Relaxed structures: Sr3Cu9Al2

In Sr3Cu9Al2, one Cu atom in 18 (4-fold site) was replaced by Fe, Ni or Zn. All runs used one cell of 28 atoms, in which the atoms and the lattice relaxed.

Sr3Cu9Al2 (C2/m), relaxed in r2SCAN:
{"group": "C2/m", "cell": {"a": 10.883, "b": 12.506, "c": 4.156, "beta": 112.37}, "sites": [["Al", "4i", 0.2106, 0.5, 0.2105], ["Cu", "2d", 0, 0.5, 0.5], ["Cu", "8j", 0.2122, 0.1947, 0.7124], ["Cu", "8j", 0.2152, 0.3938, 0.7153], ["Sr", "2a", 0, 0, 0], ["Sr", "4g", 0, 0.2936, 0]]}

Sr3Cu9Al2 (C2/m), relaxed in PBEsol:
{"group": "C2/m", "cell": {"a": 10.719, "b": 12.465, "c": 4.125, "beta": 112.48}, "sites": [["Al", "4i", 0.2038, 0.5, 0.2039], ["Cu", "2d", 0, 0.5, 0.5], ["Cu", "8j", 0.2101, 0.1942, 0.7103], ["Cu", "8j", 0.2152, 0.3931, 0.7154], ["Sr", "2a", 0, 0, 0], ["Sr", "4g", 0, 0.2914, 0]]}

Sr3Cu9Al2 (C2/m), relaxed in r2SCAN+rVV10:
{"group": "C2/m", "cell": {"a": 10.789, "b": 12.469, "c": 4.138, "beta": 112.45}, "sites": [["Al", "4i", 0.2077, 0.5, 0.2077], ["Cu", "2d", 0, 0.5, 0.5], ["Cu", "8j", 0.211, 0.1943, 0.7111], ["Cu", "8j", 0.2151, 0.3934, 0.7153], ["Sr", "2a", 0, 0, 0], ["Sr", "4g", 0, 0.292, 0]]}

Fe substituting for Cu (4-fold site) in Sr3Cu9Al2 (C2/m), 1 in 18, spin-polarized, relaxed in r2SCAN:
{"group": "C2/m", "cell": {"a": 10.851, "b": 12.584, "c": 8.276, "beta": 112.33}, "sites": [["Al", "4i", 0.2038, 0.5, 0.853], ["Al", "4i", 0.2041, 0.5, 0.351], ["Cu", "2d", 0, 0.5, 0.5], ["Cu", "8j", 0.2106, 0.3912, 0.1053], ["Cu", "8j", 0.2116, 0.1934, 0.1056], ["Cu", "8j", 0.2129, 0.1945, 0.607], ["Cu", "8j", 0.2172, 0.3943, 0.6085], ["Fe", "2b", 0, 0.5, 0], ["Sr", "4i", 0.0031, 0, 0.7524], ["Sr", "8j", 0, 0.2905, 0.747]]}

Fe substituting for Cu (4-fold site) in Sr3Cu9Al2 (C2/m), 1 in 18, spin-polarized, relaxed in PBEsol:
{"group": "C2/m", "cell": {"a": 10.669, "b": 12.572, "c": 8.174, "beta": 112.48}, "sites": [["Al", "4i", 0.1872, 0.5, 0.8453], ["Al", "4i", 0.189, 0.5, 0.3427], ["Cu", "2d", 0, 0.5, 0.5], ["Cu", "8j", 0.2086, 0.3904, 0.1044], ["Cu", "8j", 0.2103, 0.1937, 0.606], ["Cu", "8j", 0.2104, 0.1924, 0.1047], ["Cu", "8j", 0.2171, 0.3938, 0.6083], ["Fe", "2b", 0, 0.5, 0], ["Sr", "4i", 0.0048, 0, 0.7538], ["Sr", "8j", 0.0008, 0.2866, 0.2518]]}

Fe substituting for Cu (4-fold site) in Sr3Cu9Al2 (C2/m), 1 in 18, spin-polarized, relaxed in r2SCAN+rVV10:
{"group": "C2/m", "cell": {"a": 10.767, "b": 12.544, "c": 8.239, "beta": 112.39}, "sites": [["Al", "4i", 0.2016, 0.5, 0.8518], ["Al", "4i", 0.2019, 0.5, 0.35], ["Cu", "2d", 0, 0.5, 0.5], ["Cu", "8j", 0.2103, 0.1931, 0.105], ["Cu", "8j", 0.2106, 0.3907, 0.1053], ["Cu", "8j", 0.2118, 0.1943, 0.6064], ["Cu", "8j", 0.2171, 0.3939, 0.6085], ["Fe", "2b", 0, 0.5, 0], ["Sr", "4i", 0.0031, 0, 0.7522], ["Sr", "8j", 0, 0.2893, 0.7471]]}

Fe substituting for Cu (4-fold site) in Sr3Cu9Al2 (C2/m), 1 in 18, spin-polarized, relaxed in HSE06:
{"group": "C2/m", "cell": {"a": 10.963, "b": 12.731, "c": 8.462, "beta": 112.6}, "sites": [["Al", "4i", 0.2112, 0.5, 0.8561], ["Al", "4i", 0.2119, 0.5, 0.3554], ["Cu", "2d", 0, 0.5, 0.5], ["Cu", "8j", 0.2089, 0.1931, 0.1043], ["Cu", "8j", 0.2102, 0.1939, 0.6056], ["Cu", "8j", 0.2134, 0.3925, 0.1068], ["Cu", "8j", 0.2186, 0.3951, 0.6092], ["Fe", "2b", 0, 0.5, 0], ["Sr", "4i", 0.0022, 0, 0.7519], ["Sr", "8j", 0.0001, 0.295, 0.747]]}

Ni substituting for Cu (4-fold site) in Sr3Cu9Al2 (C2/m), 1 in 18, relaxed in r2SCAN:
{"group": "C2/m", "cell": {"a": 10.783, "b": 12.605, "c": 8.218, "beta": 112.3}, "sites": [["Al", "4i", 0.1928, 0.5, 0.8486], ["Al", "4i", 0.1942, 0.5, 0.3452], ["Cu", "2d", 0, 0.5, 0.5], ["Cu", "8j", 0.2115, 0.1936, 0.6057], ["Cu", "8j", 0.2131, 0.1931, 0.1066], ["Cu", "8j", 0.2133, 0.3925, 0.1069], ["Cu", "8j", 0.2143, 0.3933, 0.6071], ["Ni", "2b", 0, 0.5, 0], ["Sr", "4i", 0.0004, 0, 0.7501], ["Sr", "8j", 0.0007, 0.2898, 0.248]]}

Ni substituting for Cu (4-fold site) in Sr3Cu9Al2 (C2/m), 1 in 18, relaxed in PBEsol:
{"group": "C2/m", "cell": {"a": 10.633, "b": 12.553, "c": 8.171, "beta": 112.44}, "sites": [["Al", "4i", 0.1864, 0.5, 0.8456], ["Al", "4i", 0.1876, 0.5, 0.3417], ["Cu", "2d", 0, 0.5, 0.5], ["Cu", "8j", 0.2097, 0.1933, 0.6049], ["Cu", "8j", 0.2111, 0.1927, 0.1057], ["Cu", "8j", 0.2132, 0.3919, 0.1069], ["Cu", "8j", 0.2143, 0.393, 0.607], ["Ni", "2b", 0, 0.5, 0], ["Sr", "4i", 0.0006, 0, 0.7502], ["Sr", "8j", 0.0006, 0.2876, 0.2483]]}

Ni substituting for Cu (4-fold site) in Sr3Cu9Al2 (C2/m), 1 in 18, relaxed in r2SCAN+rVV10:
{"group": "C2/m", "cell": {"a": 10.694, "b": 12.57, "c": 8.185, "beta": 112.38}, "sites": [["Al", "4i", 0.1896, 0.5, 0.847], ["Al", "4i", 0.1911, 0.5, 0.3436], ["Cu", "2d", 0, 0.5, 0.5], ["Cu", "8j", 0.2102, 0.1931, 0.6052], ["Cu", "8j", 0.212, 0.1927, 0.106], ["Cu", "8j", 0.2133, 0.392, 0.1069], ["Cu", "8j", 0.2143, 0.3929, 0.6071], ["Ni", "2b", 0, 0.5, 0], ["Sr", "4i", 0.0005, 0, 0.7501], ["Sr", "8j", 0.0008, 0.288, 0.2482]]}

Ni substituting for Cu (4-fold site) in Sr3Cu9Al2 (C2/m), 1 in 18, relaxed in HSE06:
{"group": "C2/m", "cell": {"a": 10.819, "b": 12.864, "c": 8.324, "beta": 112.49}, "sites": [["Al", "4i", 0.1889, 0.5, 0.8483], ["Al", "4i", 0.1903, 0.5, 0.3417], ["Cu", "2d", 0, 0.5, 0.5], ["Cu", "8j", 0.209, 0.1929, 0.6041], ["Cu", "8j", 0.2107, 0.1919, 0.1058], ["Cu", "8j", 0.2143, 0.3924, 0.1075], ["Cu", "8j", 0.2144, 0.394, 0.6071], ["Ni", "2b", 0, 0.5, 0], ["Sr", "4i", 0, 0, 0.75], ["Sr", "8j", 0.0006, 0.2913, 0.2472]]}

Zn substituting for Cu (4-fold site) in Sr3Cu9Al2 (C2/m), 1 in 18, relaxed in r2SCAN:
{"group": "C2/m", "cell": {"a": 10.902, "b": 12.468, "c": 8.383, "beta": 112.48}, "sites": [["Al", "4i", 0.2155, 0.5, 0.3592], ["Al", "4i", 0.2167, 0.5, 0.857], ["Cu", "2d", 0, 0.5, 0.5], ["Cu", "8j", 0.2114, 0.1947, 0.1056], ["Cu", "8j", 0.2132, 0.1949, 0.6069], ["Cu", "8j", 0.2146, 0.3936, 0.1073], ["Cu", "8j", 0.2167, 0.3941, 0.6085], ["Sr", "4i", 0.0008, 0, 0.7505], ["Sr", "8j", 0.0005, 0.2931, 0.7468], ["Zn", "2b", 0, 0.5, 0]]}

Zn substituting for Cu (4-fold site) in Sr3Cu9Al2 (C2/m), 1 in 18, relaxed in PBEsol:
{"group": "C2/m", "cell": {"a": 10.76, "b": 12.42, "c": 8.32, "beta": 112.58}, "sites": [["Al", "4i", 0.2117, 0.5, 0.3575], ["Al", "4i", 0.2127, 0.5, 0.8548], ["Cu", "2d", 0, 0.5, 0.5], ["Cu", "8j", 0.2091, 0.1945, 0.1045], ["Cu", "8j", 0.211, 0.1946, 0.6058], ["Cu", "8j", 0.215, 0.3931, 0.1075], ["Cu", "8j", 0.2165, 0.3935, 0.6085], ["Sr", "4i", 0.0006, 0, 0.7505], ["Sr", "8j", 0.0005, 0.2919, 0.7469], ["Zn", "2b", 0, 0.5, 0]]}

Zn substituting for Cu (4-fold site) in Sr3Cu9Al2 (C2/m), 1 in 18, relaxed in r2SCAN+rVV10:
{"group": "C2/m", "cell": {"a": 10.816, "b": 12.424, "c": 8.35, "beta": 112.57}, "sites": [["Al", "4i", 0.2137, 0.5, 0.3584], ["Al", "4i", 0.2149, 0.5, 0.856], ["Cu", "2d", 0, 0.5, 0.5], ["Cu", "8j", 0.21, 0.1944, 0.1049], ["Cu", "8j", 0.212, 0.1946, 0.6063], ["Cu", "8j", 0.2146, 0.3932, 0.1073], ["Cu", "8j", 0.2166, 0.3937, 0.6084], ["Sr", "4i", 0.0007, 0, 0.7506], ["Sr", "8j", 0.0006, 0.2918, 0.7469], ["Zn", "2b", 0, 0.5, 0]]}

Zn substituting for Cu (4-fold site) in Sr3Cu9Al2 (C2/m), 1 in 18, relaxed in HSE06:
{"group": "C2/m", "cell": {"a": 10.969, "b": 12.651, "c": 8.538, "beta": 112.51}, "sites": [["Al", "4i", 0.2167, 0.5, 0.3603], ["Al", "4i", 0.2194, 0.5, 0.8589], ["Cu", "2d", 0, 0.5, 0.5], ["Cu", "8j", 0.2082, 0.1938, 0.1041], ["Cu", "8j", 0.2111, 0.194, 0.6055], ["Cu", "8j", 0.2158, 0.3941, 0.1082], ["Cu", "8j", 0.2184, 0.395, 0.6097], ["Sr", "4i", 0.0008, 0, 0.7501], ["Sr", "8j", 0.001, 0.296, 0.7466], ["Zn", "2b", 0, 0.5, 0]]}
